Relaxed structures: PbO2

Biaxial strain was applied to PbO2 in the (001) plane. Positive strain is tensile. The atoms and the rest of the lattice relaxed, so that the only stress is the imposed one.

PbO2 (P42/mnm), relaxed in WC (GPAW):
{"group": "P4_2/mnm", "cell": {"a": 4.988, "c": 3.403}, "sites": [["O", "4f", 0.1924, 0.8076, 0.5], ["Pb", "2a", 0, 0, 0]]}

PbO2 (P42/mnm), relaxed in r2SCAN+rVV10 (VASP):
{"group": "P4_2/mnm", "cell": {"a": 4.992, "c": 3.413}, "sites": [["O", "4f", 0.1928, 0.8072, 0.5], ["Pb", "2a", 0, 0, 0]]}

PbO2 (P42/mnm), relaxed in SCAN+rVV10 (VASP):
{"group": "P4_2/mnm", "cell": {"a": 4.96, "c": 3.414}, "sites": [["O", "4f", 0.1929, 0.8071, 0.5], ["Pb", "2a", 0, 0, 0]]}

PbO2 (P42/mnm), +1% biaxial strain in the (001) plane, relaxed in r2SCAN (VASP):
{"group": "P4_2/mnm", "cell": {"a": 5.043, "c": 3.384}, "sites": [["O", "4f", 0.1926, 0.8074, 0.5], ["Pb", "2a", 0, 0, 0]]}

PbO2 (P42/mnm), +1% biaxial strain in the (001) plane, relaxed in PBEsol (VASP):
{"group": "P4_2/mnm", "cell": {"a": 5.049, "c": 3.384}, "sites": [["O", "4f", 0.1923, 0.8077, 0.5], ["Pb", "2a", 0, 0, 0]]}

PbO2 (P42/mnm), +1% biaxial strain in the (001) plane, relaxed in WC (GPAW):
{"group": "P4_2/mnm", "cell": {"a": 5.038, "c": 3.374}, "sites": [["O", "4f", 0.1923, 0.8077, 0.5], ["Pb", "2a", 0, 0, 0]]}

PbO2 (P42/mnm), +1% biaxial strain in the (001) plane, relaxed in SCAN+rVV10 (VASP):
{"group": "P4_2/mnm", "cell": {"a": 5.01, "c": 3.385}, "sites": [["O", "4f", 0.1928, 0.8072, 0.5], ["Pb", "2a", 0, 0, 0]]}

PbO2 (P42/mnm), +2% biaxial strain in the (001) plane, relaxed in r2SCAN (VASP):
{"group": "P4_2/mnm", "cell": {"a": 5.093, "c": 3.358}, "sites": [["O", "4f", 0.1923, 0.8077, 0.5], ["Pb", "2a", 0, 0, 0]]}

PbO2 (P42/mnm), +2% biaxial strain in the (001) plane, relaxed in PBEsol (VASP):
{"group": "P4_2/mnm", "cell": {"a": 5.099, "c": 3.358}, "sites": [["O", "4f", 0.1921, 0.8079, 0.5], ["Pb", "2a", 0, 0, 0]]}

PbO2 (P42/mnm), +2% biaxial strain in the (001) plane, relaxed in WC (GPAW):
{"group": "P4_2/mnm", "cell": {"a": 5.088, "c": 3.348}, "sites": [["O", "4f", 0.1921, 0.8079, 0.5], ["Pb", "2a", 0, 0, 0]]}

PbO2 (P42/mnm), +2% biaxial strain in the (001) plane, relaxed in SCAN+rVV10 (VASP):
{"group": "P4_2/mnm", "cell": {"a": 5.059, "c": 3.358}, "sites": [["O", "4f", 0.1926, 0.8074, 0.5], ["Pb", "2a", 0, 0, 0]]}

PbO2 (P42/mnm), +3% biaxial strain in the (001) plane, relaxed in r2SCAN (VASP):
{"group": "P4_2/mnm", "cell": {"a": 5.143, "c": 3.334}, "sites": [["O", "4f", 0.1918, 0.8082, 0.5], ["Pb", "2a", 0, 0, 0]]}

PbO2 (P42/mnm), +3% biaxial strain in the (001) plane, relaxed in PBEsol (VASP):
{"group": "P4_2/mnm", "cell": {"a": 5.149, "c": 3.335}, "sites": [["O", "4f", 0.1917, 0.8083, 0.5], ["Pb", "2a", 0, 0, 0]]}

PbO2 (P42/mnm), +3% biaxial strain in the (001) plane, relaxed in WC (GPAW):
{"group": "P4_2/mnm", "cell": {"a": 5.138, "c": 3.325}, "sites": [["O", "4f", 0.1917, 0.8083, 0.5], ["Pb", "2a", 0, 0, 0]]}

PbO2 (P42/mnm), +3% biaxial strain in the (001) plane, relaxed in r2SCAN+rVV10 (VASP):
{"group": "P4_2/mnm", "cell": {"a": 5.141, "c": 3.332}, "sites": [["O", "4f", 0.193, 0.807, 0.5], ["Pb", "2a", 0, 0, 0]]}

PbO2 (P42/mnm), +3% biaxial strain in the (001) plane, relaxed in SCAN+rVV10 (VASP):
{"group": "P4_2/mnm", "cell": {"a": 5.109, "c": 3.332}, "sites": [["O", "4f", 0.1922, 0.8078, 0.5], ["Pb", "2a", 0, 0, 0]]}

PbO2 (P42/mnm), +3% biaxial strain in the (001) plane, other dimensions held, relaxed in r2SCAN (VASP):
{"group": "P4_2/mnm", "cell": {"a": 5.143, "c": 3.413}, "sites": [["O", "4f", 0.191, 0.809, 0.5], ["Pb", "2a", 0, 0, 0]]}

PbO2 (P42/mnm), +3% biaxial strain in the (001) plane, other dimensions held, relaxed in PBEsol (VASP):
{"group": "P4_2/mnm", "cell": {"a": 5.149, "c": 3.413}, "sites": [["O", "4f", 0.1908, 0.8092, 0.5], ["Pb", "2a", 0, 0, 0]]}

PbO2 (P42/mnm), +3% biaxial strain in the (001) plane, other dimensions held, relaxed in WC (GPAW):
{"group": "P4_2/mnm", "cell": {"a": 5.138, "c": 3.403}, "sites": [["O", "4f", 0.1908, 0.8092, 0.5], ["Pb", "2a", 0, 0, 0]]}

PbO2 (P42/mnm), +3% biaxial strain in the (001) plane, other dimensions held, relaxed in SCAN+rVV10 (VASP):
{"group": "P4_2/mnm", "cell": {"a": 5.109, "c": 3.414}, "sites": [["O", "4f", 0.1914, 0.8086, 0.5], ["Pb", "2a", 0, 0, 0]]}
